Trigonal Na2MgMn3O8 from first principles

The starting structure is that of Li2MgMn3O8 (R-3m), with Li replaced by Na.

Method
VASP relaxed the atoms and the lattice in PBE+U, with PBE PAW potentials (O, Na_pv, Mg, Mn_pv), a 520 eV cutoff, Gaussian smearing of 0.05 eV, U = 3.9 eV on Mn d and 5×5×5 k-points along the computed cell's own vectors. r2SCAN was run once at that geometry, with no U, from the same starting spins. The spins are collinear and spin–orbit coupling is left out, so no moment has an orbital part. An atom's moment is the part within a sphere round it, so the atoms' moments needn't add up to the cell's. In a test, such moments on V to Ni lay typically 0.2 to 0.4 μB from measured ordered moments. In a test, a search of spin orders like the one below ended with antiparallel spins for three in four known antiferromagnets, and with parallel ones for seven in eight ferromagnets.

Computing times, on virtual CPUs of a shared Intel Xeon server
Method | k-points | Work | Runs | Total CPU time
PBE+U (VASP) | 5×5×5 | 1 cell of 14 atoms, relaxed | 5 | 76 min
r2SCAN (VASP) | 5×5×5 | 1 cell of 14 atoms, fixed geometry | 1 | 14 min
A total includes any relaxation, mostly from another method's geometry, and further runs for band edges, spin states, other properties or references, whose cells and meshes can differ.

The PBE+U formation energy is against the pure elements, each relaxed by the same method but with no U on Mn. It includes the fitted corrections of Wang et al. (2021) that the Materials Project uses: −0.687 eV for each O and −1.668 eV for each Mn. In a test on known compounds, such values lay typically 0.05 eV per atom from measured enthalpies, and over 0.18 in one case of ten. It doesn't show whether the crystal is stable against other compounds.

Structure
The crystal is trigonal, R-3m (No. 166, hexagonal axes), with a = 6.002 Å, c = 15.341 Å. These and the sites are of the conventional cell, and the computed one has 14 atoms.

Element | Site | Position | Spin moment in PBE+U (μB) | Spin moment in r2SCAN (μB)
O | 6c | 0, 0, 0.2689 | −0.16 | −0.08
O | 18h | 0.1894, 0.3788, 0.0689 | −0.07 | 0.00
Na | 6c | 0, 0, 0.1243 | 0.00 | 0.00
Mg | 3b | 0, 0, 1/2 | 0.01 | 0.01
Mn | 9e | 0, 1/2, 0 | 3.22 | 2.98

Results
Net spin moment of the 14-atom cell: PBE+U gives 9.00 μB, r2SCAN gives 9.00 μB
Formation energy: PBE+U gives −2.074 eV/atom
Volume: PBE+U gives 11.40 Å³ per atom

In PBE+U the state given has parallel spins, and a gap at the computed k-points. Its spins started with sizes of 5 μB on Mn. The crystal was first relaxed from a start with parallel spins, and two other patterns of signs were then tried at that geometry. The first state is the one given. The nearest other had antiparallel spins that cancel, and lay within 1 meV per atom of Mn of it, above or below. So small a difference leaves the true order open. The relaxation kept the symmetry of the atoms and their starting spins. Any distortions of under 0.02 Å were then averaged out.